Ir2Pd2Co3NiSi4 (Fmm2)

Ir2Pd2Co3NiSi4 was built from IrPdNi2Si2 (P4mm) by replacing 75% of the Ni by Co in an ordered pattern.

How was it computed?
We optimised the atoms and lattice with plane-wave r2SCAN in our DFT code, keeping the symmetry. We then ran PBEsol+SOC (VASP) on the result. For comparison we relaxed it with PBEsol (our DFT code) and the machine-learned potential SevenNet-l3i5.

Computing times, on virtual CPUs of a shared AMD EPYC server
Method | k-points | One run
r2SCAN (our DFT code) | 7×7×7 | 2.4 min on 1 CPU
PBEsol (our DFT code) | 7×7×7 | 95 s on 1 CPU
PBEsol+SOC (VASP) | 7×7×7 | not given
r2SCAN+rVV10 (our DFT code) | 7×7×7 | 82 s on 1 CPU
SevenNet-l3i5 | n/a | under 1 s on 1 CPU
One run is the wall time to compute the 12-atom cell from scratch, at fixed geometry with those k-points, plus any analysis of its bands, orbitals and charges, which differs between methods.

The properties listed below are for a state with no moment on Co or Ni. The density of states is a broadened average over interpolated bands, and can be 20% or more from the value at the Fermi level itself.

What does the calculation predict?
Property | r2SCAN | PBEsol | PBEsol+SOC | SevenNet-l3i5
Formation energy (eV/atom) | −0.436 | −0.547 | n/a | −0.547
Volume per atom (Å³) | 12.32 | 12.21 | n/a | 12.62
Bulk modulus (GPa) | 235 | 242 | n/a | 236
Density of states within 0.4 eV of E_F (states/eV per atom) | 0.83 | 0.93 | 0.91 | n/a
Shear modulus (GPa) | 81 | 78 | n/a | 60
Debye temperature from elasticity (K) | 400 | 392 | n/a | 348

It has no band gap in r2SCAN, and the states at the Fermi level are mainly Co d and Ir d.

What is known of its stability?
At 0 K, PBEsol finds no imaginary vibration at the zone centre. Its r2SCAN energy of mixing from IrPdNi2Si2 and IrPdCo2Si2 in the P4mm structure is +18 meV/atom.

Where are the atoms?
Orthorhombic, Fmm2 (No. 42), with a = 7.047 Å, b = 7.059 Å, c = 11.886 Å
Si 8d (0.257, 0, 0.1286), 8c (0, 0.251, 0.3711)
Co 8b (1/4, 1/4, 0.2506), 4a (0, 0, 0.7552)
Ni 4a (0, 0, 0.2466)
Pd 8c (0, 0.246, 0.0687)
Ir 8d (0.239, 0, 0.4284)